Relaxed structures: AlB2

In AlB2, a fraction x of the Al atoms was replaced by Mg. Every composition used one cell of 9 atoms with 3 of these sites, and the atoms and the lattice relaxed.

MgAl2B6 (R-3m), relaxed in PBEsol (Quantum ESPRESSO):
{"group": "R-3m", "cell": {"a": 5.236, "c": 9.861}, "sites": [["Al", "6c", 0, 0, 0.3323], ["B", "18g", 0, 0.3323, 0.5], ["Mg", "3a", 0, 0, 0]]}

MgAl2B6 (R-3m), relaxed in BEEF-vdW (VASP):
{"group": "R-3m", "cell": {"a": 5.245, "c": 9.895}, "sites": [["Al", "6c", 0, 0, 0.3324], ["B", "18g", 0, 0.3323, 0.5], ["Mg", "3a", 0, 0, 0]]}

MgAl2B6 (R-3m), relaxed in LDA (VASP):
{"group": "R-3m", "cell": {"a": 5.198, "c": 9.773}, "sites": [["Al", "6c", 0, 0, 0.3322], ["B", "18g", 0, 0.3323, 0.5], ["Mg", "3a", 0, 0, 0]]}

Mg2AlB6 (R-3m), relaxed in PBEsol (Quantum ESPRESSO):
{"group": "R-3m", "cell": {"a": 5.283, "c": 10.085}, "sites": [["Al", "3a", 0, 0, 0], ["B", "18g", 0, 0.3344, 0.5], ["Mg", "6c", 0, 0, 0.3343]]}

Mg2AlB6 (R-3m), relaxed in BEEF-vdW (VASP):
{"group": "R-3m", "cell": {"a": 5.295, "c": 10.131}, "sites": [["Al", "3a", 0, 0, 0], ["B", "18g", 0, 0.3343, 0.5], ["Mg", "6c", 0, 0, 0.3342]]}
